Crystal record: BiInSb2Se6 (Cm)

This crystal was built from BiInSb2Te6 (Cm; itself made from Bi2Te3 by substitution) by replacing Te by Se.

Method
Structure relaxed by r2SCAN+D3(BJ) in our DFT code. Also run on that structure: the hybrid HSE06+D3(BJ) (VASP). Relaxed separately: rVV10 (our DFT code).

Computing times, on virtual CPUs of a shared AMD EPYC server
Method | k-points | One run
r2SCAN+D3(BJ) (our DFT code) | 7×4×7 | 2.2 min on 2 CPUs
rVV10 (our DFT code) | 7×4×7 | 2.9 min on 1 CPU
r2SCAN+rVV10 (VASP) | 7×4×7 | not given
v2-sregTM (VASP) | 7×4×7 | not given
HSE06+D3(BJ) (VASP) | 4×2×4 | not given
One run is the wall time to compute the 10-atom cell from scratch, at fixed geometry with those k-points, plus any analysis of its bands, orbitals and charges, which differs between methods.

Spin-orbit coupling is left out of the properties listed below, though the crystal holds Bi and Sb.

Properties
Property | Method and value
Band gap (eV) | r2SCAN+D3(BJ) gives 0.73, HSE06+D3(BJ) gives 0.96, rVV10 gives 0.33
Formation energy (eV/atom) | r2SCAN+D3(BJ) gives −0.416, rVV10 gives −0.339
Volume per atom (Å³) | r2SCAN+D3(BJ) gives 27.36, rVV10 gives 28.35
Bulk modulus (GPa) | rVV10 gives 36

In r2SCAN+D3(BJ) the gap is indirect; the valence edge is mainly Se p.

Stability
At 0 K, r2SCAN+D3(BJ) finds no imaginary vibration at the zone centre.

Structure
data_BiInSb2Se6
_symmetry_space_group_name_H-M 'Cm'
_symmetry_Int_Tables_number 8
_cell_length_a 19.504
_cell_length_b 4.029
_cell_length_c 7.014
_cell_angle_alpha 90
_cell_angle_beta 96.92
_cell_angle_gamma 90
loop_
_atom_site_label
_atom_site_fract_x
_atom_site_fract_y
_atom_site_fract_z
In1 0.5938 0 0.1983
Sb1 0.3977 0 0.8054
Sb2 0.1018 0 0.696
Se1 0.1707 0 0.3839
Se2 0.0059 0 0.0149
Se3 0.3217 0 0.0949
Se4 0.6742 0 0.8957
Se5 0.5038 0 0.4897
Se6 0.8225 0 0.621
Bi1 0.908 0 0.3002